Monoclinic Sr4AsBr5 from first principles

This crystal was modelled from Sr4BiBr5 (C2/m) by replacing Bi by As.

How was it computed?
Structure relaxed by r2SCAN in the program VASP. Also run on that structure: the hybrid HSE06 (VASP). Relaxed separately: PBEsol (VASP) and the machine-learned potential PET-MAD-S 1.6.

Computing times, on virtual CPUs of a shared Intel Xeon server
Method | k-points | One run
r2SCAN (VASP) | 6×3×6 | not given
r2SCAN (GPAW) | 6×3×6 | 22 min on 8 CPUs
PBEsol (VASP) | 6×3×6 | not given
GLLB-SC (GPAW) | 6×3×6 | 10 min on 2 CPUs
mBEEF (VASP) | 6×3×6 | not given
HSE06 (VASP) | 3×2×3 | not given
DD-r2SCANH (VASP) | 3×2×3 | not given
PET-MAD-S 1.6 | n/a | under 1 s on 1 CPU
One run is the wall time to compute the 10-atom cell from scratch, at fixed geometry with those k-points, plus any analysis of its bands, orbitals and charges, which differs between methods. One run of DD-r2SCANH (VASP) leaves out the run for its permittivity.

The formation energy's elemental references include the Br2 molecule.

What does the calculation predict?
Property | r2SCAN | HSE06 | PBEsol | PET-MAD-S 1.6
Band gap (eV) | 2.24 | 2.69 | 1.78 | n/a
Formation energy (eV/atom) | −2.288 | n/a | −2.029 | −2.308
Volume per atom (Å³) | 36.62 | n/a | 35.39 | 36.43
Bulk modulus (GPa) | 18 | n/a | 17 | 19
Harmonic-mean electron mass (m_e) | 0.509 | n/a | 0.483 | n/a
Harmonic-mean hole mass (m_e) | 0.84 | n/a | 0.69 | n/a

In r2SCAN the gap is nearly direct; the valence edge is mainly As p; the conduction edge is mainly Sr d. GLLB-SC in the program GPAW disagrees on the band gap, giving 3.95 eV. Local-orbital BLYP in the program SIESTA disagrees on the volume per atom, giving 40.52 Å³.

What is known of its stability?
At 0 K, PBEsol finds no imaginary vibration at the zone centre.

Where are the atoms?
{"space_group": "C2/m (No. 12)", "abc_angstrom": [19.378, 4.532, 8.744], "angles": [90, 107.51, 90], "sites": [["Br", "2c", 0, 0, 0.5], ["Br", "4i", 0.331, 0, 0.1301], ["Br", "4i", 0.3308, 0, 0.6463], ["Sr", "4i", 0.1662, 0, 0.1196], ["Sr", "4i", 0.5018, 0, 0.2409], ["As", "2a", 0, 0, 0]]}